Crystal record: Sb2SSe2 (Pnnm)

Sb2SSe2 was built from Bi2SSe2 (Pnnm) by replacing Bi by Sb.

How was it computed?
Our DFT code relaxed the cell in PBEsol, with our DFT code's soft PAW datasets, plane waves to 420 eV, Gaussian smearing of 0.1 eV. A copy was also relaxed with the machine-learned potential MACE-MPA-0 and r2SCAN (VASP).

Computing times, on virtual CPUs of a shared AMD EPYC server
Method | k-points | One run
PBEsol (our DFT code) | 7×3×9 | 58 s on 1 CPU
r2SCAN (VASP) | 7×3×9 | not given
HSE06 (VASP) | 4×2×5 | not given
MACE-MPA-0 | n/a | under 1 s on 1 CPU
One run is the wall time to compute the 10-atom cell from scratch, at fixed geometry with those k-points, plus any analysis of its bands, orbitals and charges, which differs between methods.

A machine-learned potential finds that this structure, once disturbed, distorts and gains at least 15 meV per atom. The relaxed crystal lies within 0.1 Å of the higher symmetry Immm. In a test of crystals so near a higher symmetry, about one in twenty had stopped over 1 meV per atom short of its minimum. The formation energy's elemental references include the S8 molecule.

Where are the atoms?
{"space_group": "Pnnm (No. 58)", "abc_angstrom": [5.716, 11.679, 3.919], "angles": [90, 90, 90], "sites": [["S", "2a", 0, 0, 0], ["Se", "4g", 0.003, 0.6633, 0], ["Sb", "4g", 0.4992, 0.3369, 0]]}

Sb has 2 S at 2.73 and 4 Se at 2.82 to 2.87 Å.

What does the calculation predict?
Property | PBEsol | MACE-MPA-0 | r2SCAN
Formation energy (eV/atom) | −0.216 | −0.200 | −0.214
Volume per atom (Å³) | 26.16 | 29.78 | 27.75
Bulk modulus (GPa) | 41 | 17 | n/a
Shear modulus (GPa) | 22 | 14 | n/a
Debye temperature from elasticity (K) | 222 | 178 | n/a

It has no band gap in PBEsol. The hybrid CAM-B3LYP+SOC in our DFT code has no result, as it relaxes the crystal to another structure.

What has been measured?
A sample of this composition has been made, with a cell that fits Pnma (Moustafa et al., 2009).

What is known of its stability?
At 0 K, PBEsol finds it unstable, with imaginary vibration at the zone centre (down to 62i cm⁻¹).